Relaxed structures: Ti2SiGe

Biaxial strain was applied to Ti2SiGe in the (010) plane. Positive strain is tensile. Indices refer to the conventional cell of the ordered crystal (Pmma). On the hexagonal axes of the simpler crystal in which Si and Ge aren't told apart, (010) is of the type {11-20}. The atoms and the rest of the lattice relaxed, so that the only stress is the imposed one.

Ti2SiGe (Pmma), relaxed in r2SCAN (VASP):
{"group": "Pmma", "cell": {"a": 6.379, "b": 3.56, "c": 6.167}, "sites": [["Ge", "2e", 0.25, 0, 0.3334], ["Si", "2f", 0.25, 0.5, 0.8333], ["Ti", "2a", 0, 0, 0], ["Ti", "2d", 0, 0.5, 0.5]]}

Ti2SiGe (Pmma), relaxed in LDA (Quantum ESPRESSO):
{"group": "Pmma", "cell": {"a": 6.411, "b": 3.448, "c": 5.96}, "sites": [["Ge", "2e", 0.25, 0, 0.3337], ["Si", "2f", 0.25, 0.5, 0.8335], ["Ti", "2a", 0, 0, 0], ["Ti", "2d", 0, 0.5, 0.5]]}

Ti2SiGe (Pmma), relaxed in SCAN (VASP):
{"group": "Pmma", "cell": {"a": 6.384, "b": 3.522, "c": 6.122}, "sites": [["Ge", "2e", 0.25, 0, 0.3331], ["Si", "2f", 0.25, 0.5, 0.8327], ["Ti", "2a", 0, 0, 0], ["Ti", "2d", 0, 0.5, 0.5]]}

Ti2SiGe (Pmma), -1% biaxial strain in the (010) plane, relaxed in r2SCAN (VASP):
{"group": "Pmma", "cell": {"a": 6.313, "b": 3.609, "c": 6.104}, "sites": [["Ge", "2e", 0.25, 0, 0.3361], ["Si", "2f", 0.25, 0.5, 0.8359], ["Ti", "2a", 0, 0, 0], ["Ti", "2d", 0, 0.5, 0.5]]}

Ti2SiGe (Pmma), -1% biaxial strain in the (010) plane, relaxed in PBEsol (GPAW):
{"group": "Pmma", "cell": {"a": 6.401, "b": 3.546, "c": 5.944}, "sites": [["Ge", "2e", 0.25, 0, 0.3383], ["Si", "2f", 0.25, 0.5, 0.8377], ["Ti", "2a", 0, 0, 0], ["Ti", "2d", 0, 0.5, 0.5]]}

Ti2SiGe (Pmma), -1% biaxial strain in the (010) plane, relaxed in SCAN (VASP):
{"group": "Pmma", "cell": {"a": 6.32, "b": 3.576, "c": 6.06}, "sites": [["Ge", "2e", 0.25, 0, 0.3363], ["Si", "2f", 0.25, 0.5, 0.8356], ["Ti", "2a", 0, 0, 0], ["Ti", "2d", 0, 0.5, 0.5]]}

Ti2SiGe (Pmma), +1% biaxial strain in the (010) plane, relaxed in r2SCAN (VASP):
{"group": "Pmma", "cell": {"a": 6.441, "b": 3.521, "c": 6.228}, "sites": [["Ge", "2e", 0.25, 0, 0.331], ["Si", "2f", 0.25, 0.5, 0.8311], ["Ti", "2a", 0, 0, 0], ["Ti", "2d", 0, 0.5, 0.5]]}

Ti2SiGe (Pmma), +1% biaxial strain in the (010) plane, relaxed in PBEsol (GPAW):
{"group": "Pmma", "cell": {"a": 6.53, "b": 3.427, "c": 6.064}, "sites": [["Ge", "2e", 0.25, 0, 0.3305], ["Si", "2f", 0.25, 0.5, 0.8302], ["Ti", "2a", 0, 0, 0], ["Ti", "2d", 0, 0.5, 0.5]]}

Ti2SiGe (Pmma), +1% biaxial strain in the (010) plane, relaxed in SCAN (VASP):
{"group": "Pmma", "cell": {"a": 6.448, "b": 3.485, "c": 6.183}, "sites": [["Ge", "2e", 0.25, 0, 0.3306], ["Si", "2f", 0.25, 0.5, 0.8303], ["Ti", "2a", 0, 0, 0], ["Ti", "2d", 0, 0.5, 0.5]]}

Ti2SiGe (Pmma), +2% biaxial strain in the (010) plane, relaxed in r2SCAN (VASP):
{"group": "Pmma", "cell": {"a": 6.505, "b": 3.471, "c": 6.289}, "sites": [["Ge", "2e", 0.25, 0, 0.3285], ["Si", "2f", 0.25, 0.5, 0.8286], ["Ti", "2a", 0, 0, 0], ["Ti", "2d", 0, 0.5, 0.5]]}

Ti2SiGe (Pmma), +2% biaxial strain in the (010) plane, relaxed in PBEsol (GPAW):
{"group": "Pmma", "cell": {"a": 6.595, "b": 3.378, "c": 6.124}, "sites": [["Ge", "2e", 0.25, 0, 0.3275], ["Si", "2f", 0.25, 0.5, 0.8273], ["Ti", "2a", 0, 0, 0], ["Ti", "2d", 0, 0.5, 0.5]]}

Ti2SiGe (Pmma), +2% biaxial strain in the (010) plane, relaxed in LDA (Quantum ESPRESSO):
{"group": "Pmma", "cell": {"a": 6.539, "b": 3.341, "c": 6.078}, "sites": [["Ge", "2e", 0.25, 0, 0.3269], ["Si", "2f", 0.25, 0.5, 0.8268], ["Ti", "2a", 0, 0, 0], ["Ti", "2d", 0, 0.5, 0.5]]}

Ti2SiGe (Pmma), +2% biaxial strain in the (010) plane, relaxed in SCAN (VASP):
{"group": "Pmma", "cell": {"a": 6.512, "b": 3.431, "c": 6.244}, "sites": [["Ge", "2e", 0.25, 0, 0.3276], ["Si", "2f", 0.25, 0.5, 0.8272], ["Ti", "2a", 0, 0, 0], ["Ti", "2d", 0, 0.5, 0.5]]}

Ti2SiGe (Pmma), +2% biaxial strain in the (010) plane, other dimensions held, relaxed in r2SCAN (VASP):
{"group": "Pmma", "cell": {"a": 6.505, "b": 3.562, "c": 6.289}, "sites": [["Ge", "2e", 0.25, 0, 0.3315], ["Si", "2f", 0.25, 0.5, 0.8315], ["Ti", "2a", 0, 0, 0], ["Ti", "2d", 0, 0.5, 0.5]]}

Ti2SiGe (Pmma), +2% biaxial strain in the (010) plane, other dimensions held, relaxed in PBEsol (GPAW):
{"group": "Pmma", "cell": {"a": 6.595, "b": 3.491, "c": 6.124}, "sites": [["Ge", "2e", 0.25, 0, 0.3318], ["Si", "2f", 0.25, 0.5, 0.8315], ["Ti", "2a", 0, 0, 0], ["Ti", "2d", 0, 0.5, 0.5]]}

Ti2SiGe (Pmma), +2% biaxial strain in the (010) plane, other dimensions held, relaxed in SCAN (VASP):
{"group": "Pmma", "cell": {"a": 6.512, "b": 3.522, "c": 6.244}, "sites": [["Ge", "2e", 0.25, 0, 0.3309], ["Si", "2f", 0.25, 0.5, 0.8307], ["Ti", "2a", 0, 0, 0], ["Ti", "2d", 0, 0.5, 0.5]]}
